Relaxed structures: ZrSSe

Biaxial strain was applied to a sheet of ZrSSe in its plane. Positive strain is tensile. Only the atoms relaxed in the strained cells.

A sheet of ZrSSe, -1.6% biaxial strain in its plane, relaxed in PBEsol (VASP):
3
Lattice="3.6276 0 0 -1.8138 3.1416 0 0 0 16.0953" pbc="T T F"
Se 1.814 1.047 6.493
Zr 0 0 8.153
S 0 2.094 9.574

A sheet of ZrSSe, -0.8% biaxial strain in its plane, relaxed in PBEsol (VASP):
3
Lattice="3.6571 0 0 -1.8285 3.1671 0 0 0 16.0953" pbc="T T F"
Se 1.829 1.056 6.507
Zr 0 0 8.154
S 0 2.111 9.56

A sheet of ZrSSe, +0.8% biaxial strain in its plane, relaxed in PBEsol (VASP):
3
Lattice="3.7161 0 0 -1.858 3.2182 0 0 0 16.0953" pbc="T T F"
Se 1.858 1.073 6.533
Zr 0 0 8.156
S 0 2.145 9.531

A sheet of ZrSSe, +1.6% biaxial strain in its plane, relaxed in PBEsol (VASP):
3
Lattice="3.7456 0 0 -1.8728 3.2438 0 0 0 16.0953" pbc="T T F"
Se 1.873 1.081 6.547
Zr 0 0 8.156
S 0 2.163 9.517
